Relaxed structures: NbTe2

Shear strain was applied to NbTe2 between [1-100] and [0001]. The strain is the decrease of the right angle between them, in hundredths of a radian. Only the atoms relaxed in the strained cells.

NbTe2 (P-3m1), +1.12% shear strain between [1-100] and [0001], relaxed in PBE+D3(BJ):
{"group": "C2/m", "cell": {"a": 6.295, "b": 3.634, "c": 6.586, "beta": 90.64}, "sites": [["Nb", "2a", 0, 0, 0], ["Te", "4i", 0.1693, 0.5, 0.279]]}

NbTe2 (P-3m1), +2.25% shear strain between [1-100] and [0001], relaxed in PBE+D3(BJ):
{"group": "C2/m", "cell": {"a": 6.295, "b": 3.634, "c": 6.586, "beta": 91.29}, "sites": [["Nb", "2a", 0, 0, 0], ["Te", "4i", 0.172, 0.5, 0.279]]}

NbTe2 (P-3m1), +3.38% shear strain between [1-100] and [0001], relaxed in PBE+D3(BJ):
{"group": "C2/m", "cell": {"a": 6.296, "b": 3.634, "c": 6.587, "beta": 91.94}, "sites": [["Nb", "2a", 0, 0, 0], ["Te", "4i", 0.1748, 0.5, 0.2789]]}
